CdHg2Zn3Se6 (Cm)

CdHg2Zn3Se6 was modelled from CdHg2Zn3Te6 (Cm; itself made from ZnTe by substitution) by replacing Te by Se.

Method
PBEsol: plane-wave DFT (VASP), gave the structure
HSE06@PBE: hybrid DFT (GPAW), at the PBEsol geometry
SevenNet-l3i5+D3(BJ): machine-learned potential, relaxed for itself
LAK: meta-GGA DFT (VASP), at the PBEsol geometry

Computing times, on virtual CPUs of a shared server
Method | k-points | One run
PBEsol (VASP) | 6×4×6 | not given
LAK (VASP) | 6×4×6 | not given
HSE06@PBE (GPAW) | 3×2×3 | 11 min on 4 CPUs
SevenNet-l3i5+D3(BJ) | n/a | 1.2 s on 1 CPU
One run is the wall time to compute the 12-atom cell from scratch, at fixed geometry with those k-points, plus any analysis of its bands, orbitals and charges, which differs between methods.

Spin-orbit coupling is left out of the properties listed below, though the crystal holds Hg.

Properties
Property | Method and value
Band gap (eV) | PBEsol gives 0.11, HSE06@PBE gives 1.08, LAK gives 0.97
Formation energy (eV/atom) | PBEsol gives −0.468, SevenNet-l3i5+D3(BJ) gives −0.456
Volume per atom (Å³) | PBEsol gives 25.45, SevenNet-l3i5+D3(BJ) gives 25.92
Bulk modulus (GPa) | SevenNet-l3i5+D3(BJ) gives 54

The PBEsol gap is so narrow that the bands may be crossed or inverted.

Stability
At 0 K, SevenNet-l3i5+D3(BJ) finds no imaginary vibration in a supercell of 48 atoms.

Structure
The crystal is monoclinic, Cm (No. 8), with a = 21.737 Å, b = 4.136 Å, c = 6.793 Å, β = 90.0°. Its sites are Zn 2a (0.4505, 0, 0.496), 2a (0.5560, 0, 0.997), 2a (0.1048, 0, 0.498); Cd 2a (0.2156, 0, 0.997); Se 2a (0.8965, 0, 0.396), 2a (0.4531, 0, 0.857), 2a (0.2117, 0, 0.384), 2a (0.7798, 0, 0.889), 2a (0.5560, 0, 0.363), 2a (0.1027, 0, 0.862); Hg 2a (0.8952, 0, 0.009), 2a (0.7782, 0, 0.501). Zn has 4 Se at 2.43 to 2.50 Å; Cd has 4 Se at 2.60 to 2.63 Å; Hg has 4 Se at 2.63 to 2.67 Å.